Relaxed structures: Ge3Si3N8

In Ge3Si3N8, one Si atom in 6 (site 2 of 3) was replaced by Ga, In or Ce. All runs used one cell of 28 atoms, in which the atoms and the lattice relaxed.

In substituting for Si (site 2 of 3) in Ge3Si3N8 (Pm), 1 in 6, spin-polarized, relaxed in PBEsol:
28
Lattice="0 -6.0828 0 8.0126 0 0.0385 4.0393 3.0414 6.8893" pbc="T T T"
N 5.479 -3.031 0.307
N 5.479 -0.01 0.307
Si 5.465 -4.562 1.179
Si 5.458 -1.521 1.241
Ge 2.332 -4.562 1.566
Ge 2.38 -1.521 1.601
N 4.051 -4.562 2.125
N 1.45 -3.036 2.074
N 1.45 -0.006 2.074
N 6.904 -1.521 2.202
N 6.862 -4.562 2.251
N 4.099 -1.521 2.382
Ge 7.742 -3.036 2.808
Ge 7.742 -0.006 2.808
In 4.349 1.521 4.142
Si 4.305 -1.521 4.179
N 7.959 -2.996 4.642
N 7.959 -0.045 4.642
N 5.211 -2.845 4.729
N 5.211 -0.196 4.729
N 10.647 -1.521 4.837
N 10.407 1.521 4.798
Ge 9.674 -3.027 5.337
Ge 9.674 -0.015 5.337
Si 6.587 -2.996 5.715
Si 6.587 -0.046 5.715
N 6.666 -1.521 6.65
N 6.597 1.521 6.61

Ce substituting for Si (site 2 of 3) in Ge3Si3N8 (Pm), 1 in 6, relaxed in PBEsol:
28
Lattice="0 -6.1349 0 7.9837 0 0.0684 4.0508 3.0675 6.9942" pbc="T T T"
N 5.528 -3.045 0.325
N 5.528 -0.022 0.325
Si 5.455 -4.601 1.153
Si 5.461 -1.534 1.283
Ge 2.269 -4.601 1.555
Ge 2.356 -1.534 1.634
N 4.004 -4.601 2.012
N 1.418 -3.066 2.099
N 1.418 -0.002 2.099
N 6.868 -1.534 2.308
N 6.742 -4.601 2.411
N 4.092 -1.534 2.442
Ge 7.702 -3.057 2.922
Ge 7.702 -0.01 2.922
Ce 4.426 1.534 4.054
Si 4.316 -1.534 4.245
N 7.955 -3.029 4.748
N 7.955 -0.039 4.748
N 5.245 -2.831 4.832
N 5.245 -0.236 4.832
N 10.633 -1.534 4.946
N 10.41 1.534 4.924
Ge 9.664 -3.061 5.449
Ge 9.664 -0.006 5.449
Si 6.61 -3.011 5.837
Si 6.61 -0.056 5.837
N 6.573 1.534 6.729
N 6.634 -1.534 6.757
